Relaxed structures: SrRh2SiGe

One point defect at a time was put into SrRh2SiGe: Si vacancy; Ge vacancy; Rh vacancy. The perfect cell has 25 atoms. Its lattice was held, and the atoms relaxed.

SrRh2SiGe (I4mm), relaxed in r2SCAN+SOC:
{"group": "I4mm", "cell": {"a": 4.151, "c": 10.737}, "sites": [["Ge", "2a", 0, 0, 0.6311], ["Rh", "4b", 0, 0.5, 0.2549], ["Si", "2a", 0, 0, 0.3607], ["Sr", "2a", 0, 0, 0.0005]]}

A neutral Si vacancy in SrRh2SiGe (I4mm), 25-atom cell, relaxed in r2SCAN:
{"group": "I4", "cell": {"a": 9.284, "c": 10.733}, "sites": [["Ge", "2a", 0, 0, 0.6417], ["Ge", "8c", 0.0989, 0.7002, 0.1341], ["Rh", "4b", 0, 0.5, 0.2555], ["Rh", "8c", 0.0981, 0.2023, 0.7591], ["Rh", "8c", 0.102, 0.2017, 0.2483], ["Si", "8c", 0.1048, 0.6975, 0.8583], ["Sr", "2a", 0, 0, 0.0008], ["Sr", "8c", 0.0977, 0.7064, 0.4985]]}

A neutral Si vacancy in SrRh2SiGe (I4mm), 25-atom cell, relaxed in PBEsol:
{"group": "I4", "cell": {"a": 9.232, "c": 10.544}, "sites": [["Ge", "2a", 0, 0, 0.6395], ["Ge", "8c", 0.0986, 0.7002, 0.1304], ["Rh", "4b", 0, 0.5, 0.255], ["Rh", "8c", 0.0983, 0.2027, 0.7591], ["Rh", "8c", 0.1009, 0.1994, 0.2493], ["Si", "8c", 0.105, 0.6971, 0.8615], ["Sr", "2a", 0, 0, 0.0004], ["Sr", "8c", 0.098, 0.7065, 0.4988]]}

A neutral Si vacancy in SrRh2SiGe (I4mm), 25-atom cell, relaxed in r2SCAN+SOC:
{"group": "I4", "cell": {"a": 9.282, "c": 10.737}, "sites": [["Ge", "2a", 0, 0, 0.6418], ["Ge", "8c", 0.0988, 0.7001, 0.134], ["Rh", "4b", 0, 0.5, 0.2554], ["Rh", "8c", 0.0981, 0.2024, 0.7591], ["Rh", "8c", 0.102, 0.2016, 0.2483], ["Si", "8c", 0.1048, 0.6975, 0.8583], ["Sr", "2a", 0, 0, 0.0008], ["Sr", "8c", 0.0976, 0.7064, 0.4985]]}

A neutral Ge vacancy in SrRh2SiGe (I4mm), 25-atom cell, relaxed in r2SCAN:
{"group": "I4", "cell": {"a": 9.284, "c": 10.733}, "sites": [["Ge", "8c", 0.1046, 0.6972, 0.533], ["Rh", "4b", 0, 0.5, 0.1549], ["Rh", "8c", 0.0983, 0.2027, 0.6502], ["Rh", "8c", 0.1016, 0.2005, 0.1614], ["Si", "2a", 0, 0, 0.7482], ["Si", "8c", 0.0986, 0.7002, 0.2585], ["Sr", "2a", 0, 0, 0.3998], ["Sr", "8c", 0.0978, 0.7075, 0.9029]]}

A neutral Ge vacancy in SrRh2SiGe (I4mm), 25-atom cell, relaxed in PBEsol:
{"group": "I4", "cell": {"a": 9.232, "c": 10.544}, "sites": [["Ge", "8c", 0.1044, 0.6968, 0.5297], ["Rh", "4b", 0, 0.5, 0.1552], ["Rh", "8c", 0.0987, 0.203, 0.65], ["Rh", "8c", 0.1009, 0.1988, 0.1606], ["Si", "2a", 0, 0, 0.7496], ["Si", "8c", 0.0984, 0.7002, 0.2622], ["Sr", "2a", 0, 0, 0.4003], ["Sr", "8c", 0.0978, 0.7082, 0.9029]]}

A neutral Ge vacancy in SrRh2SiGe (I4mm), 25-atom cell, relaxed in r2SCAN+SOC:
{"group": "I4", "cell": {"a": 9.282, "c": 10.737}, "sites": [["Ge", "8c", 0.1046, 0.6971, 0.533], ["Rh", "4b", 0, 0.5, 0.155], ["Rh", "8c", 0.0983, 0.2027, 0.6502], ["Rh", "8c", 0.1016, 0.2004, 0.1614], ["Si", "2a", 0, 0, 0.7481], ["Si", "8c", 0.0986, 0.7002, 0.2585], ["Sr", "2a", 0, 0, 0.3998], ["Sr", "8c", 0.0978, 0.7075, 0.9029]]}

A neutral Rh vacancy in SrRh2SiGe (I4mm), 25-atom cell, relaxed in r2SCAN:
24
Lattice="2.0759 -6.2277 -5.3667 6.2277 2.0759 -5.3667 6.2277 2.0759 5.3667" pbc="T T T"
Rh 6.228 -4.152 -8.077
Rh 8.322 -2.1 -8.053
Sr 10.414 -2.104 -5.388
Sr 6.187 -2.076 -5.34
Si 8.304 0 -3.933
Si 4.118 0.011 -3.837
Si 12.489 -0.011 -3.837
Si 4.198 -4.162 -3.708
Si 8.257 -4.142 -3.708
Rh 8.354 -2.026 -2.762
Rh 6.208 -0.034 -2.751
Rh 10.399 0.034 -2.751
Rh 8.253 2.026 -2.762
Rh 4.074 -2.06 -2.727
Ge 6.223 -2.23 -1.661
Ge 10.384 2.23 -1.661
Ge 10.391 -2.04 -1.398
Ge 6.216 2.04 -1.398
Ge 2.076 -2.076 -1.326
Sr 8.269 -4.124 -0.021
Sr 4.193 0 0.027
Sr 8.304 0 -0.02
Rh 6.305 -0.016 2.639
Rh 8.286 2.1 2.681

A neutral Rh vacancy in SrRh2SiGe (I4mm), 25-atom cell, relaxed in PBEsol:
24
Lattice="2.0643 -6.1928 -5.272 6.1928 2.0643 -5.272 6.1928 2.0643 5.272" pbc="T T T"
Rh 6.193 -4.129 -7.938
Rh 8.277 -2.09 -7.923
Sr 10.341 -2.088 -5.289
Sr 6.156 -2.055 -5.247
Si 8.257 0 -3.874
Si 4.098 0.019 -3.822
Si 12.417 -0.019 -3.822
Si 4.198 -4.139 -3.671
Si 8.188 -4.118 -3.67
Rh 4.051 -2.039 -2.69
Rh 8.313 -2.014 -2.697
Rh 6.169 -0.033 -2.692
Rh 10.345 0.033 -2.692
Rh 8.201 2.014 -2.697
Ge 6.185 -2.236 -1.6
Ge 10.329 2.236 -1.6
Ge 2.064 -2.064 -1.29
Ge 10.343 -2.034 -1.329
Ge 6.171 2.034 -1.329
Sr 8.237 -4.105 -0.017
Sr 4.165 -0.009 0.025
Sr 8.257 0 -0.023
Rh 6.271 -0.025 2.582
Rh 8.238 2.09 2.621

A neutral Rh vacancy in SrRh2SiGe (I4mm), 25-atom cell, relaxed in r2SCAN+SOC:
24
Lattice="2.0756 -6.2269 -5.3686 6.2269 2.0756 -5.3686 6.2269 2.0756 5.3686" pbc="T T T"
Rh 6.227 -4.151 -8.081
Rh 8.32 -2.1 -8.056
Sr 10.412 -2.104 -5.39
Sr 6.186 -2.077 -5.342
Si 8.303 0 -3.935
Si 4.117 0.011 -3.839
Si 12.488 -0.011 -3.839
Si 4.198 -4.161 -3.708
Si 8.256 -4.141 -3.708
Rh 8.353 -2.025 -2.762
Rh 6.207 -0.035 -2.752
Rh 10.398 0.035 -2.752
Rh 8.252 2.025 -2.762
Rh 4.074 -2.059 -2.728
Ge 6.222 -2.229 -1.661
Ge 10.383 2.229 -1.661
Ge 10.39 -2.039 -1.4
Ge 6.215 2.039 -1.4
Ge 2.076 -2.076 -1.326
Sr 8.269 -4.123 -0.021
Sr 4.192 0.001 0.027
Sr 8.303 0 -0.02
Rh 6.305 -0.016 2.641
Rh 8.285 2.1 2.681
